Relaxed structures: LaZn2Al2

In LaZn2Al2, one Al atom in 10 was replaced by Ga, Ge or Hg. All runs used one cell of 25 atoms, in which the atoms and the lattice relaxed.

LaZn2Al2 (I4/mmm), relaxed in r2SCAN:
{"group": "I4/mmm", "cell": {"a": 4.246, "c": 10.959}, "sites": [["Al", "4d", 0, 0.5, 0.25], ["La", "2a", 0, 0, 0], ["Zn", "4e", 0, 0, 0.3868]]}

LaZn2Al2 (I4/mmm), relaxed in r2SCAN+SOC:
{"group": "I4/mmm", "cell": {"a": 4.248, "c": 10.943}, "sites": [["Al", "4d", 0, 0.5, 0.25], ["La", "2a", 0, 0, 0], ["Zn", "4e", 0, 0, 0.3867]]}

Ga substituting for Al in LaZn2Al2 (I4/mmm), 1 in 10, relaxed in r2SCAN:
{"group": "I-4", "cell": {"a": 9.497, "c": 10.934}, "sites": [["Al", "2c", 0, 0.5, 0.25], ["Al", "8g", 0.0995, 0.2008, 0.2504], ["Al", "8g", 0.1011, 0.1975, 0.7503], ["Ga", "2d", 0, 0.5, 0.75], ["La", "2a", 0, 0, 0], ["La", "8g", 0.0999, 0.6997, 0.5014], ["Zn", "4e", 0, 0, 0.387], ["Zn", "8g", 0.0994, 0.6994, 0.112], ["Zn", "8g", 0.1002, 0.6999, 0.8851]]}

Ga substituting for Al in LaZn2Al2 (I4/mmm), 1 in 10, relaxed in PBEsol:
{"group": "I-4", "cell": {"a": 9.424, "c": 10.839}, "sites": [["Al", "2c", 0, 0.5, 0.25], ["Al", "8g", 0.0996, 0.2008, 0.2504], ["Al", "8g", 0.101, 0.1979, 0.7504], ["Ga", "2d", 0, 0.5, 0.75], ["La", "2a", 0, 0, 0], ["La", "8g", 0.0999, 0.6997, 0.5013], ["Zn", "4e", 0, 0, 0.3875], ["Zn", "8g", 0.0994, 0.6995, 0.1115], ["Zn", "8g", 0.1002, 0.6998, 0.8857]]}

Ge substituting for Al in LaZn2Al2 (I4/mmm), 1 in 10, relaxed in r2SCAN:
{"group": "I-4", "cell": {"a": 9.506, "c": 10.901}, "sites": [["Al", "2c", 0, 0.5, 0.25], ["Al", "8g", 0.0984, 0.2024, 0.2516], ["Al", "8g", 0.1031, 0.1936, 0.7509], ["Ge", "2d", 0, 0.5, 0.75], ["La", "2a", 0, 0, 0], ["La", "8g", 0.0996, 0.6994, 0.5032], ["Zn", "4e", 0, 0, 0.3874], ["Zn", "8g", 0.0982, 0.6983, 0.1104], ["Zn", "8g", 0.1017, 0.7023, 0.8833]]}

Ge substituting for Al in LaZn2Al2 (I4/mmm), 1 in 10, relaxed in PBEsol:
{"group": "I-4", "cell": {"a": 9.431, "c": 10.809}, "sites": [["Al", "2c", 0, 0.5, 0.25], ["Al", "8g", 0.0986, 0.2024, 0.2517], ["Al", "8g", 0.1027, 0.1944, 0.7509], ["Ge", "2d", 0, 0.5, 0.75], ["La", "2a", 0, 0, 0], ["La", "8g", 0.0996, 0.6993, 0.5032], ["Zn", "4e", 0, 0, 0.3879], ["Zn", "8g", 0.0981, 0.6985, 0.1099], ["Zn", "8g", 0.1018, 0.7023, 0.8841]]}

Hg substituting for Al in LaZn2Al2 (I4/mmm), 1 in 10, relaxed in r2SCAN:
{"group": "I-4", "cell": {"a": 9.549, "c": 10.964}, "sites": [["Al", "2c", 0, 0.5, 0.25], ["Al", "8g", 0.0985, 0.2, 0.2504], ["Al", "8g", 0.1006, 0.198, 0.7496], ["Hg", "2d", 0, 0.5, 0.75], ["La", "2a", 0, 0, 0], ["La", "8g", 0.0998, 0.7002, 0.4995], ["Zn", "4e", 0, 0, 0.3868], ["Zn", "8g", 0.1005, 0.6997, 0.1142], ["Zn", "8g", 0.1028, 0.7057, 0.8887]]}

Hg substituting for Al in LaZn2Al2 (I4/mmm), 1 in 10, relaxed in PBEsol:
{"group": "I-4", "cell": {"a": 9.466, "c": 10.885}, "sites": [["Al", "2c", 0, 0.5, 0.25], ["Al", "8g", 0.0988, 0.1998, 0.2504], ["Al", "8g", 0.1002, 0.199, 0.7496], ["Hg", "2d", 0, 0.5, 0.75], ["La", "2a", 0, 0, 0], ["La", "8g", 0.0997, 0.7001, 0.4993], ["Zn", "4e", 0, 0, 0.3874], ["Zn", "8g", 0.1006, 0.6999, 0.1139], ["Zn", "8g", 0.1027, 0.7054, 0.8898]]}

Hg substituting for Al in LaZn2Al2 (I4/mmm), 1 in 10, relaxed in r2SCAN+SOC:
{"group": "I-4", "cell": {"a": 9.539, "c": 10.969}, "sites": [["Al", "2c", 0, 0.5, 0.25], ["Al", "8g", 0.0986, 0.2, 0.2503], ["Al", "8g", 0.1005, 0.1982, 0.7496], ["Hg", "2d", 0, 0.5, 0.75], ["La", "2a", 0, 0, 0], ["La", "8g", 0.0997, 0.7001, 0.4996], ["Zn", "4e", 0, 0, 0.3868], ["Zn", "8g", 0.1006, 0.6997, 0.1141], ["Zn", "8g", 0.1027, 0.7054, 0.8887]]}
